Relaxed structures: Al2O3

The outermost plane of Al on both faces of a (0001) film of Al2O3 was replaced by Sc, V or Ga. The film has 20 atoms in its cell. They relaxed, at the in-plane lattice that an earlier step gave it.

A (0001) film of Al2O3, about 9 Å thick, relaxed in PBEsol (VASP):
20
Lattice="4.7918 0 0 -2.3959 4.1498 0 0 0 21.1878" pbc="T T F"
O 3.205 0.111 7.344
O 0.889 1.318 7.344
O 3.093 2.721 7.344
Al 0 2.767 7.269
Al 0 0 8.198
Al 2.396 1.383 8.487
O -0.736 1.298 9.491
O 1.639 2.864 9.491
O -0.904 4.138 9.491
Al 0 2.767 10.395
Al 0 0 10.793
O 0.736 1.468 11.697
O -1.492 2.779 11.697
O 0.757 4.053 11.697
Al 2.396 1.383 12.701
Al 0 2.767 12.99
O 1.699 0.046 13.844
O 3.903 1.448 13.844
O 1.586 2.656 13.844
Al 0 0 13.919

A (0001) film of Al2O3, about 9 Å thick, with Sc for the outermost Al, relaxed in PBEsol (VASP):
20
Lattice="4.7918 0 0 -2.3959 4.1498 0 0 0 19.6953" pbc="T T F"
Sc 0 2.767 5.959
O 3.254 0.18 6.568
O 0.925 1.242 6.568
O 3.009 2.728 6.568
Al 0 0 7.511
Al 2.396 1.383 7.768
O -0.741 1.288 8.751
O 1.651 2.864 8.751
O -0.91 4.148 8.751
Al 0 2.767 9.596
Al 0 0 10.099
O 0.741 1.479 10.944
O -1.486 2.769 10.944
O 0.745 4.052 10.944
Al 2.396 1.383 11.927
Al 0 2.767 12.184
O 1.783 0.039 13.128
O 3.867 1.525 13.128
O 1.538 2.587 13.128
Sc 0 0 13.737

A (0001) film of Al2O3, about 9 Å thick, with V for the outermost Al, spin-polarized, relaxed in PBEsol (VASP):
20
Lattice="4.7918 0 0 -2.3959 4.1498 0 0 0 19.6953" pbc="T T F"
V 0 2.767 6.047
O 3.212 0.119 6.591
O 0.893 1.309 6.591
O 3.083 2.722 6.591
Al 0 0 7.514
Al 2.396 1.383 7.798
O 1.478 0.009 8.759
O 4.045 1.276 8.759
O 1.665 2.865 8.759
Al 0 2.767 9.582
Al 0 0 10.113
O 0.747 1.491 10.937
O -1.478 2.757 10.937
O 0.731 4.051 10.937
Al 2.396 1.383 11.897
Al 0 2.767 12.182
O 1.709 0.044 13.104
O 3.899 1.458 13.104
O 1.58 2.648 13.104
V 0 0 13.648

A (0001) film of Al2O3, about 9 Å thick, with Ga for the outermost Al, relaxed in PBEsol (VASP):
20
Lattice="4.7918 0 0 -2.3959 4.1498 0 0 0 19.6953" pbc="T T F"
Ga 0 2.767 6.416
O 3.233 0.16 6.58
O 0.918 1.27 6.58
O 3.037 2.72 6.58
Al 0 0 7.475
Al 2.396 1.383 7.757
O -0.738 1.293 8.748
O 1.645 2.864 8.748
O -0.907 4.142 8.748
Al 0 2.767 9.628
Al 0 0 10.067
O 0.738 1.474 10.947
O -1.489 2.774 10.947
O 0.751 4.052 10.947
Al 2.396 1.383 11.938
Al 0 2.767 12.221
O 1.755 0.047 13.116
O 3.874 1.496 13.116
O 1.559 2.607 13.116
Ga 0 0 13.28
